Relaxed structures: KHS

In KHS, every K atom was replaced by Na or Rb. Each began in the structure of KHS, and the atoms and the lattice relaxed within its symmetry.

KHS (P21/m), relaxed in HSE06 (VASP):
{"group": "P2_1/m", "cell": {"a": 4.405, "b": 4.955, "c": 6.644, "beta": 100.69}, "sites": [["H", "2e", 0.4782, 0.75, 0.1071], ["K", "2e", 0.2333, 0.25, 0.2629], ["S", "2e", 0.2562, 0.25, 0.7567]]}

KHS (P21/m), relaxed in PBEsol+D3 (GPAW) (doubtful: it relaxed to a cell whose proportions differ from the given one's by over 8%):
{"group": "P2_1/m", "cell": {"a": 3.983, "b": 5.073, "c": 6.426, "beta": 100.33}, "sites": [["H", "2e", 0.4292, 0.75, 0.1265], ["K", "2e", 0.2458, 0.25, 0.2637], ["S", "2e", 0.2466, 0.25, 0.7607]]}

KHS (P21/m), relaxed in vdW-DF3-opt1 (Quantum ESPRESSO):
{"group": "P2_1/m", "cell": {"a": 4.202, "b": 4.893, "c": 6.457, "beta": 101.63}, "sites": [["H", "2e", 0.4546, 0.75, 0.103], ["K", "2e", 0.2395, 0.25, 0.263], ["S", "2e", 0.2545, 0.25, 0.7588]]}

NaHS (P21/m), relaxed in HSE06 (VASP):
{"group": "P2_1/m", "cell": {"a": 3.93, "b": 4.486, "c": 5.978, "beta": 99.78}, "sites": [["H", "2e", 0.4538, 0.75, 0.1071], ["Na", "2e", 0.2367, 0.25, 0.2685], ["S", "2e", 0.243, 0.25, 0.7507]]}

NaHS (P21/m), relaxed in PBEsol+D3 (GPAW):
{"group": "P2_1/m", "cell": {"a": 3.792, "b": 4.403, "c": 5.815, "beta": 100.59}, "sites": [["H", "2e", 0.4354, 0.75, 0.0983], ["Na", "2e", 0.2448, 0.25, 0.2684], ["S", "2e", 0.2407, 0.25, 0.7536]]}

NaHS (P21/m), relaxed in vdW-DF3-opt1 (Quantum ESPRESSO):
{"group": "P2_1/m", "cell": {"a": 3.841, "b": 4.456, "c": 5.877, "beta": 100.07}, "sites": [["H", "2e", 0.4375, 0.75, 0.1035], ["Na", "2e", 0.24, 0.25, 0.2671], ["S", "2e", 0.2433, 0.25, 0.7526]]}

RbHS (P21/m), relaxed in r2SCAN (VASP):
{"group": "P2_1/m", "cell": {"a": 4.582, "b": 5.143, "c": 6.897, "beta": 101.43}, "sites": [["H", "2e", 0.4806, 0.75, 0.1043], ["Rb", "2e", 0.2311, 0.25, 0.2614], ["S", "2e", 0.2648, 0.25, 0.7602]]}

RbHS (P21/m), relaxed in PBEsol+D3 (GPAW):
{"group": "P2_1/m", "cell": {"a": 4.555, "b": 5.003, "c": 6.79, "beta": 104.78}, "sites": [["H", "2e", 0.4752, 0.75, 0.081], ["Rb", "2e", 0.2304, 0.25, 0.2633], ["S", "2e", 0.2686, 0.25, 0.7633]]}

RbHS (P21/m), relaxed in vdW-DF3-opt1 (Quantum ESPRESSO):
{"group": "P2_1/m", "cell": {"a": 4.43, "b": 5.088, "c": 6.759, "beta": 103.02}, "sites": [["H", "2e", 0.4651, 0.75, 0.0977], ["Rb", "2e", 0.2348, 0.25, 0.2627], ["S", "2e", 0.2623, 0.25, 0.7613]]}

RbHS (P21/m), held on the lattice of KHS, relaxed in HSE06 (VASP):
{"group": "P2_1/m", "cell": {"a": 4.398, "b": 4.964, "c": 6.643, "beta": 100.61}, "sites": [["H", "2e", 0.4639, 0.75, 0.0985], ["Rb", "2e", 0.2272, 0.25, 0.265], ["S", "2e", 0.2715, 0.25, 0.7647]]}

RbHS (P21/m), held on the lattice of KHS, relaxed in r2SCAN (VASP):
{"group": "P2_1/m", "cell": {"a": 4.348, "b": 4.928, "c": 6.582, "beta": 100.82}, "sites": [["H", "2e", 0.4573, 0.75, 0.0941], ["Rb", "2e", 0.2265, 0.25, 0.2657], ["S", "2e", 0.2744, 0.25, 0.7667]]}

RbHS (P21/m), held on the lattice of KHS, relaxed in PBEsol+D3 (GPAW):
{"group": "P2_1/m", "cell": {"a": 4.177, "b": 4.892, "c": 6.448, "beta": 102.3}, "sites": [["H", "2e", 0.4425, 0.75, 0.0885], ["Rb", "2e", 0.2437, 0.25, 0.2734], ["S", "2e", 0.2616, 0.25, 0.7738]]}

RbHS (P21/m), held on the lattice of KHS, relaxed in vdW-DF3-opt1 (Quantum ESPRESSO):
{"group": "P2_1/m", "cell": {"a": 4.193, "b": 4.9, "c": 6.456, "beta": 101.53}, "sites": [["H", "2e", 0.441, 0.75, 0.0918], ["Rb", "2e", 0.2349, 0.25, 0.2696], ["S", "2e", 0.2681, 0.25, 0.7704]]}
